Relaxed structures: BaTiO3

In BaTiO3, every Ti atom was replaced by Sn or Pb. Each began in the structure of BaTiO3, and the atoms and the lattice relaxed within its symmetry.

BaTiO3 (Amm2), relaxed in WC (SIESTA):
{"group": "Amm2", "cell": {"a": 3.963, "b": 5.66, "c": 5.675}, "sites": [["Ba", "2a", 0, 0, 0.0068], ["O", "2a", 0, 0, 0.4938], ["O", "4e", 0.5, 0.2461, 0.7415], ["Ti", "2b", 0.5, 0, 0.5191]]}

BaSnO3 (Pm-3m), relaxed in SG4 (VASP):
{"group": "Pm-3m", "cell": {"a": 4.124}, "sites": [["Ba", "1a", 0, 0, 0], ["O", "3c", 0, 0.5, 0.5], ["Sn", "1b", 0.5, 0.5, 0.5]]}

BaPbO3 (Pm-3m), unstable to distortion according to a learned potential, relaxed in SG4 (VASP):
{"group": "Pm-3m", "cell": {"a": 4.285}, "sites": [["Ba", "1a", 0, 0, 0], ["O", "3c", 0, 0.5, 0.5], ["Pb", "1b", 0.5, 0.5, 0.5]]}

BaPbO3 (Pm-3m), unstable to distortion according to a learned potential, relaxed in SCAN (VASP):
{"group": "Pm-3m", "cell": {"a": 4.309}, "sites": [["Ba", "1a", 0, 0, 0], ["O", "3c", 0, 0.5, 0.5], ["Pb", "1b", 0.5, 0.5, 0.5]]}

BaPbO3 (Pm-3m), unstable to distortion according to a learned potential, relaxed in WC (SIESTA):
{"group": "Pm-3m", "cell": {"a": 4.321}, "sites": [["Ba", "1a", 0, 0, 0], ["O", "3c", 0, 0.5, 0.5], ["Pb", "1b", 0.5, 0.5, 0.5]]}

BaSnO3 (Cmmm), held on the lattice of BaTiO3, relaxed in r2SCAN (our DFT code):
{"group": "Cmmm", "cell": {"a": 5.716, "b": 5.748, "c": 3.963}, "sites": [["Ba", "2b", 0, 0.5, 0], ["O", "2a", 0, 0, 0], ["O", "4f", 0.25, 0.25, 0.5], ["Sn", "2d", 0, 0, 0.5]]}

BaSnO3 (Cmmm), held on the lattice of BaTiO3, relaxed in PBEsol (ABINIT):
{"group": "Cmmm", "cell": {"a": 5.664, "b": 5.686, "c": 3.951}, "sites": [["Ba", "2b", 0, 0.5, 0], ["O", "2a", 0, 0, 0], ["O", "4f", 0.25, 0.25, 0.5], ["Sn", "2d", 0, 0, 0.5]]}

BaSnO3 (Cmmm), held on the lattice of BaTiO3, relaxed in SG4 (VASP):
{"group": "Cmmm", "cell": {"a": 5.655, "b": 5.674, "c": 3.953}, "sites": [["Ba", "2b", 0, 0.5, 0], ["O", "2a", 0, 0, 0], ["O", "4f", 0.25, 0.25, 0.5], ["Sn", "2d", 0, 0, 0.5]]}

BaSnO3 (Cmmm), held on the lattice of BaTiO3, relaxed in WC (SIESTA):
{"group": "Cmmm", "cell": {"a": 5.66, "b": 5.676, "c": 3.963}, "sites": [["Ba", "2b", 0, 0.5, 0], ["O", "2a", 0, 0, 0], ["O", "4f", 0.25, 0.25, 0.5], ["Sn", "2d", 0, 0, 0.5]]}
